Relaxed structures: SrAs

One point defect at a time was put into SrAs: Sr vacancy (site 1 of 2); Sr vacancy (site 2 of 2); He interstitial. The perfect cell has 32 atoms. Its lattice was held, and the atoms relaxed.

SrAs (P-6m2), relaxed in r2SCAN:
{"group": "P-6m2", "cell": {"a": 4.856, "c": 6.093}, "sites": [["As", "2h", "1/3", "2/3", 0.2156], ["Sr", "1b", 0, 0, 0.5], ["Sr", "1e", "2/3", "1/3", 0]]}

SrAs (P-6m2), relaxed in PBEsol:
{"group": "P-6m2", "cell": {"a": 4.81, "c": 5.968}, "sites": [["As", "2h", "1/3", "2/3", 0.2204], ["Sr", "1b", 0, 0, 0.5], ["Sr", "1e", "2/3", "1/3", 0]]}

SrAs (P-6m2), relaxed in r2SCAN+D3(BJ):
{"group": "P-6m2", "cell": {"a": 4.828, "c": 6.044}, "sites": [["As", "2h", "1/3", "2/3", 0.2168], ["Sr", "1b", 0, 0, 0.5], ["Sr", "1e", "2/3", "1/3", 0]]}

A neutral Sr vacancy (site 1 of 2) in SrAs (P-6m2), 32-atom cell, relaxed in r2SCAN:
{"group": "P-6m2", "cell": {"a": 9.712, "c": 12.185}, "sites": [["As", "2h", "1/3", "2/3", 0.1084], ["As", "2h", "1/3", "2/3", 0.3907], ["As", "6n", 0.3331, 0.1665, 0.1019], ["As", "6n", 0.3332, 0.1666, 0.3927], ["Sr", "1b", 0, 0, 0.5], ["Sr", "2i", "2/3", "1/3", 0.2509], ["Sr", "3j", 0.0043, 0.5021, 0], ["Sr", "3k", 0.0028, 0.5014, 0.5], ["Sr", "6n", 0.1631, 0.3262, 0.244]]}

A neutral Sr vacancy (site 1 of 2) in SrAs (P-6m2), 32-atom cell, relaxed in PBEsol:
{"group": "P-6m2", "cell": {"a": 9.62, "c": 11.937}, "sites": [["As", "2h", "1/3", "2/3", 0.1108], ["As", "2h", "1/3", "2/3", 0.3883], ["As", "6n", 0.3331, 0.1665, 0.3905], ["As", "6n", 0.3337, 0.1668, 0.1045], ["Sr", "1b", 0, 0, 0.5], ["Sr", "2i", "2/3", "1/3", 0.2503], ["Sr", "3j", 0.0039, 0.5019, 0], ["Sr", "3k", 0.0027, 0.5014, 0.5], ["Sr", "6n", 0.1629, 0.3259, 0.2437]]}

A neutral Sr vacancy (site 1 of 2) in SrAs (P-6m2), 32-atom cell, relaxed in r2SCAN+D3(BJ):
{"group": "P-6m2", "cell": {"a": 9.655, "c": 12.089}, "sites": [["As", "2h", "1/3", "2/3", 0.1092], ["As", "2h", "1/3", "2/3", 0.3899], ["As", "6n", 0.3318, 0.1659, 0.1025], ["As", "6n", 0.3333, 0.1667, 0.3921], ["Sr", "1b", 0, 0, 0.5], ["Sr", "2i", "2/3", "1/3", 0.2508], ["Sr", "3j", 0.0042, 0.5021, 0], ["Sr", "3k", 0.0028, 0.5014, 0.5], ["Sr", "6n", 0.1631, 0.3263, 0.2441]]}

A neutral Sr vacancy (site 2 of 2) in SrAs (P-6m2), 32-atom cell, relaxed in r2SCAN:
{"group": "P-6m2", "cell": {"a": 9.712, "c": 12.185}, "sites": [["As", "2i", "2/3", "1/3", 0.1388], ["As", "2i", "2/3", "1/3", 0.3507], ["As", "6n", 0.1662, 0.3324, 0.3581], ["As", "6n", 0.1721, 0.3442, 0.146], ["Sr", "1b", 0, 0, 0.5], ["Sr", "2h", "1/3", "2/3", 0.2583], ["Sr", "3j", 0.0061, 0.503, 0], ["Sr", "3k", 0.504, 0.008, 0.5], ["Sr", "6n", 0.3264, 0.1632, 0.2404]]}

A neutral Sr vacancy (site 2 of 2) in SrAs (P-6m2), 32-atom cell, relaxed in PBEsol:
{"group": "P-6m2", "cell": {"a": 9.62, "c": 11.937}, "sites": [["As", "2i", "2/3", "1/3", 0.1359], ["As", "2i", "2/3", "1/3", 0.3519], ["As", "6n", 0.1661, 0.3322, 0.3599], ["As", "6n", 0.1719, 0.3438, 0.1427], ["Sr", "1b", 0, 0, 0.5], ["Sr", "2h", "1/3", "2/3", 0.2579], ["Sr", "3j", 0.0058, 0.5029, 0], ["Sr", "3k", 0.5042, 0.0084, 0.5], ["Sr", "6n", 0.326, 0.163, 0.2399]]}

A neutral Sr vacancy (site 2 of 2) in SrAs (P-6m2), 32-atom cell, relaxed in r2SCAN+D3(BJ):
{"group": "P-6m2", "cell": {"a": 9.655, "c": 12.089}, "sites": [["As", "2i", "2/3", "1/3", 0.1383], ["As", "2i", "2/3", "1/3", 0.3512], ["As", "6n", 0.1661, 0.3323, 0.3585], ["As", "6n", 0.1718, 0.3437, 0.1447], ["Sr", "1b", 0, 0, 0.5], ["Sr", "2h", "1/3", "2/3", 0.2578], ["Sr", "3j", 0.0055, 0.5027, 0], ["Sr", "3k", 0.504, 0.008, 0.5], ["Sr", "6n", 0.3262, 0.1631, 0.2402]]}

A neutral He interstitial in SrAs (P-6m2), 32-atom cell, relaxed in r2SCAN:
{"group": "P-6m2", "cell": {"a": 9.712, "c": 12.185}, "sites": [["As", "2h", "1/3", "2/3", 0.1426], ["As", "2h", "1/3", "2/3", 0.3578], ["As", "6n", 0.3332, 0.1666, 0.3581], ["As", "6n", 0.3343, 0.1672, 0.1428], ["He", "1a", 0, 0, 0], ["Sr", "1e", "2/3", "1/3", 0], ["Sr", "1f", "2/3", "1/3", 0.5], ["Sr", "2g", 0, 0, 0.25], ["Sr", "3j", 0.168, 0.3359, 0], ["Sr", "3k", 0.1665, 0.333, 0.5], ["Sr", "6n", 0.5002, 0.0004, 0.2504]]}

A neutral He interstitial in SrAs (P-6m2), 32-atom cell, relaxed in PBEsol:
{"group": "P-6m2", "cell": {"a": 9.62, "c": 11.937}, "sites": [["As", "2h", "1/3", "2/3", 0.1404], ["As", "2h", "1/3", "2/3", 0.3602], ["As", "6n", 0.3331, 0.1666, 0.3605], ["As", "6n", 0.3345, 0.1673, 0.1404], ["He", "1a", 0, 0, 0], ["Sr", "1e", "2/3", "1/3", 0], ["Sr", "1f", "2/3", "1/3", 0.5], ["Sr", "2g", 0, 0, 0.25], ["Sr", "3j", 0.1681, 0.3362, 0], ["Sr", "3k", 0.1664, 0.3329, 0.5], ["Sr", "6n", 0.5002, 0.0005, 0.2504]]}

A neutral He interstitial in SrAs (P-6m2), 32-atom cell, relaxed in r2SCAN+D3(BJ):
{"group": "P-6m2", "cell": {"a": 9.655, "c": 12.089}, "sites": [["As", "2h", "1/3", "2/3", 0.1419], ["As", "2h", "1/3", "2/3", 0.3585], ["As", "6n", 0.3332, 0.1666, 0.3588], ["As", "6n", 0.3344, 0.1672, 0.1421], ["He", "1a", 0, 0, 0], ["Sr", "1e", "2/3", "1/3", 0], ["Sr", "1f", "2/3", "1/3", 0.5], ["Sr", "2g", 0, 0, 0.25], ["Sr", "3j", 0.1679, 0.3359, 0], ["Sr", "3k", 0.1665, 0.333, 0.5], ["Sr", "6n", 0.5002, 0.0004, 0.2504]]}
